Crystal record: C10H5ClF2P2OS (P-1)

C10H5ClF2P2OS was modelled from C10H5ClF2N2OS (P-1) by replacing N by P.

rVV10: plane-wave DFT (our DFT code), gave the structure
HSE06+D3(BJ): hybrid DFT (VASP), at the rVV10 geometry

Computing times, on virtual CPUs of a shared Intel Xeon server
Method | k-points | One run
rVV10 (our DFT code) | 3×3×2 | 1.8 min on 1 CPU
r2SCAN+D3(BJ) (VASP) | 3×3×2 | not given
mTASK (VASP) | 3×3×2 | not given
PBE0-1/3 (our DFT code) | 2×2×1 | 1.9 min on 1 CPU
HSE06+D3(BJ) (VASP) | 2×2×1 | not given
One run is the wall time to compute the 44-atom cell from scratch, at fixed geometry with those k-points, plus any analysis of its bands, orbitals and charges, which differs between methods.

An atom moved by 1.9 Å as the cell relaxed, so its bonds may not be those that it was built with. The cell's proportions changed by 34% as it relaxed. The formation energy's elemental references include diamond-cubic C, orthorhombic P and the S8 molecule.

data_C10H5ClF2P2OS
_symmetry_space_group_name_H-M 'P-1'
_symmetry_Int_Tables_number 2
_cell_length_a 7.225
_cell_length_b 8.191
_cell_length_c 11.046
_cell_angle_alpha 102.84
_cell_angle_beta 100.74
_cell_angle_gamma 107.74
loop_
_atom_site_label
_atom_site_fract_x
_atom_site_fract_y
_atom_site_fract_z
H1 0.3165 0.9994 0.1599
H2 0.41 0.3411 0.0382
H3 0.7451 0.536 0.1863
H4 0.3466 0.2926 0.2607
H5 0.0201 0.3879 0.6248
C1 0.8841 0.2275 0.0018
C2 0.3023 0.8829 0.0836
C3 0.4687 0.8372 0.0682
C4 0.5439 0.3104 0.0288
C5 0.7336 0.4178 0.1122
C6 0.91 0.3816 0.1012
C7 0.1117 0.5033 0.1866
C8 0.6551 0.2856 0.5583
C9 0.4112 0.2746 0.3518
C10 0.292 0.2055 0.4246
P1 0.1295 0.704 0.321
P2 0.6749 0.3434 0.418
O1 0.2712 0.4913 0.1692
F1 0.3482 0.0573 0.8475
F2 0.0453 0.1821 0.9849
S1 0.4138 0.1952 0.5724
Cl1 0.0307 0.1372 0.3816

Band gap (eV): rVV10 gives 1.92, HSE06+D3(BJ) gives 2.95
Formation energy (eV/atom): rVV10 gives −0.241
Volume per atom (Å³): rVV10 gives 13.27
Bulk modulus (GPa): rVV10 gives 13

In rVV10 the gap is indirect; the valence edge is mainly C p and P p; the conduction edge is mainly C p and O p. PBE0-1/3 typically makes a semiconductor's gap 1.1 eV too wide. The hybrid PBE0-1/3 in our DFT code disagrees on the band gap, giving 4.26 eV.

At 0 K, rVV10 finds no imaginary vibration at the zone centre.